Relaxed structures: Pt12GaSn3

In Pt12GaSn3, one Pt atom in 24 (site 2 of 5) was replaced by Pd or Au. All runs used one cell of 32 atoms, in which the atoms and the lattice relaxed.

Pd substituting for Pt (site 2 of 5) in Pt12GaSn3 (P4/mmm), 1 in 24, relaxed in r2SCAN:
{"group": "I4/mmm", "cell": {"a": 5.656, "c": 31.891}, "sites": [["Ga", "4d", 0, 0.5, 0.25], ["Pd", "2b", 0, 0, 0.5], ["Pt", "2a", 0, 0, 0], ["Pt", "4e", 0, 0, 0.127], ["Pt", "4e", 0, 0, 0.25], ["Pt", "4e", 0, 0, 0.3737], ["Pt", "16m", 0.2497, 0.2497, 0.0634], ["Pt", "16m", 0.2498, 0.2498, 0.3093], ["Sn", "4c", 0, 0.5, 0], ["Sn", "8g", 0, 0.5, 0.1277]]}

Pd substituting for Pt (site 2 of 5) in Pt12GaSn3 (P4/mmm), 1 in 24, relaxed in PBEsol:
{"group": "I4/mmm", "cell": {"a": 5.629, "c": 31.751}, "sites": [["Ga", "4d", 0, 0.5, 0.25], ["Pd", "2b", 0, 0, 0.5], ["Pt", "2a", 0, 0, 0], ["Pt", "4e", 0, 0, 0.1269], ["Pt", "4e", 0, 0, 0.25], ["Pt", "4e", 0, 0, 0.3737], ["Pt", "16m", 0.2498, 0.2498, 0.3094], ["Pt", "16m", 0.2498, 0.2498, 0.0634], ["Sn", "4c", 0, 0.5, 0], ["Sn", "8g", 0, 0.5, 0.1276]]}

Au substituting for Pt (site 2 of 5) in Pt12GaSn3 (P4/mmm), 1 in 24, relaxed in r2SCAN:
{"group": "I4/mmm", "cell": {"a": 5.681, "c": 31.82}, "sites": [["Au", "2b", 0, 0, 0.5], ["Ga", "4d", 0, 0.5, 0.25], ["Pt", "2a", 0, 0, 0], ["Pt", "4e", 0, 0, 0.127], ["Pt", "4e", 0, 0, 0.25], ["Pt", "4e", 0, 0, 0.3739], ["Pt", "16m", 0.2488, 0.2488, 0.0636], ["Pt", "16m", 0.2497, 0.2497, 0.3093], ["Sn", "4c", 0, 0.5, 0], ["Sn", "8g", 0, 0.5, 0.1286]]}

Au substituting for Pt (site 2 of 5) in Pt12GaSn3 (P4/mmm), 1 in 24, relaxed in PBEsol:
{"group": "I4/mmm", "cell": {"a": 5.651, "c": 31.691}, "sites": [["Au", "2b", 0, 0, 0.5], ["Ga", "4d", 0, 0.5, 0.25], ["Pt", "2a", 0, 0, 0], ["Pt", "4e", 0, 0, 0.127], ["Pt", "4e", 0, 0, 0.25], ["Pt", "4e", 0, 0, 0.3739], ["Pt", "16m", 0.2488, 0.2488, 0.0636], ["Pt", "16m", 0.2497, 0.2497, 0.3093], ["Sn", "4c", 0, 0.5, 0], ["Sn", "8g", 0, 0.5, 0.1284]]}
